Crystal record: PtSn3P2 (P1)

PtSn3P2 was built from PtSi3P2 (P1) by replacing Si by Sn.

How was it computed?
The geometry is from r2SCAN (our DFT code, 500 eV cutoff). Single-point runs followed with LAK (VASP) and BLYP (VASP). Values from PBEsol (Quantum ESPRESSO) follow a separate relaxation.

Computing times, on virtual CPUs of a shared Intel Xeon (Granite Rapids) server
Method | k-points | One run
r2SCAN (our DFT code) | 6×5×4 | 3.3 min on 4 CPUs
r2SCAN (VASP) | 6×5×4 | not given
PBEsol (Quantum ESPRESSO) | 6×5×4 | not given
BLYP (VASP) | 6×5×4 | not given
LAK (VASP) | 6×5×4 | not given
One run is the wall time to compute the 12-atom cell from scratch, at fixed geometry with those k-points, plus any analysis of its bands, orbitals and charges, which differs between methods.

The density of states is a broadened average over interpolated bands, and can be 20% or more from the value at the Fermi level itself. The formation energy's elemental references include orthorhombic P.

Where are the atoms?
The crystal is triclinic (P1). Its primitive cell in extended XYZ format, in Å:
12
Lattice="5.4326 -0.058 0.0195 -1.9634 5.7414 -0.0319 -0.5132 -0.4524 8.8607" pbc="T T T"
Sn 2.435 3.42 0.662
Sn -1.002 3.921 7.125
Sn 1.458 5.227 6.651
Sn 1.916 1.688 5.903
Sn 1.791 -0.041 2.037
Sn -0.8 2.391 3.516
P 0.488 0.333 4.255
P 0.261 1.765 7.932
P 1.299 3.788 2.948
P 3.828 1.377 1.33
Pt 2.912 3.903 4.862
Pt -0.009 0.095 0.004

What does the calculation predict?
Property | r2SCAN | PBEsol | LAK | BLYP
Formation energy (eV/atom) | −0.270 | −0.268 | n/a | n/a
Volume per atom (Å³) | 22.95 | 22.52 | n/a | n/a
Density of states within 0.4 eV of E_F (states/eV per atom) | 0.13 | 0.18 | 0.09 | 0.18

It has no band gap in r2SCAN.